Magnetic moments of HoCr2Fe4As6 (Cmcm)

The starting structure is that of DyFe6Ge6 (Cmcm), with Dy replaced by Ho, the Fe on one of its sites replaced by Cr, and Ge replaced by As.

Method
VASP relaxed the atoms and the lattice in PBE, with PBE PAW potentials (Cr_pv, Fe_pv, As, Ho_3), a 520 eV cutoff, Gaussian smearing of 0.1 eV and 4×4×5 k-points along the computed cell's own vectors. The spins are collinear and spin–orbit coupling is left out, so no moment has an orbital part. An atom's moment is the part within a sphere round it, so the atoms' moments needn't add up to the cell's. In a test, such moments on V to Ni lay typically 0.2 to 0.4 μB from measured ordered moments. In a test, a search of spin orders like the one below ended with antiparallel spins for three in four known antiferromagnets, and with parallel ones for seven in eight ferromagnets.

Computing times, on virtual CPUs of a shared server
Method | k-points | Work | Runs | Total CPU time
PBE (VASP) | 4×4×5 | 1 cell of 26 atoms, relaxed | 5 | 22 h
A total includes any relaxation, mostly from another method's geometry, and further runs for band edges, spin states, other properties or references, whose cells and meshes can differ.

The 4f electrons of Ho are frozen in the core, as in Ho³⁺, so no computed moment includes theirs. By Hund's rules the free ion has 10 μB, from spin and orbit together, and a crystal's field can lower that. The PBE formation energy is against the pure elements, each relaxed by the same method, and has no fitted corrections. In a test on known compounds, such values lay typically 0.05 eV per atom from measured enthalpies, and over 0.18 in one case of ten. It doesn't show whether the crystal is stable against other compounds.

Structure
The crystal is orthorhombic, Cmcm (No. 63), with a = 8.058 Å, b = 18.119 Å, c = 5.276 Å. These and the sites are of the conventional cell, and the computed one has 26 atoms.

Element | Site | Position | Spin moment in PBE, without the 4f electrons of Ho (μB)
Cr | 8d | 1/4, 1/4, 0 | 1.51
Fe | 8e | 0.2577, 0, 0 | 2.30
Fe | 8g | 0.2588, 0.1266, 1/4 | 1.93
As | 4c | 0, 0.0423, 1/4 | 0.02
As | 4c | 0, 0.5419, 1/4 | −0.06
As | 4c | 0, 0.2039, 1/4 | −0.06
As | 4c | 0, 0.7117, 1/4 | −0.07
As | 8g | 0.1610, 0.3694, 1/4 | −0.04
Ho | 4c | 0, 0.1212, 3/4 | −0.11

Results
Property | Method and value
Net spin moment of the 26-atom cell, without the 4f electrons of Ho | PBE gives 22.27 μB
Formation energy | PBE gives −0.189 eV/atom
Volume | PBE gives 14.81 Å³ per atom

In PBE the state given has parallel spins, and no gap or one of under 0.1 eV. Its spins started with sizes of 3 μB on Cr and 3 μB on Fe. The crystal was first relaxed from a start with parallel spins, and two other patterns of signs were then tried at that geometry. The first state is the one given. The nearest other had antiparallel spins that don't cancel, with a net moment of 17.46 μB for this cell, and lay 15 meV per atom of Cr or Fe above it. An order that wasn't tried may lie lower. The relaxation kept the symmetry of the atoms and their starting spins. Any distortions of under 0.02 Å were then averaged out.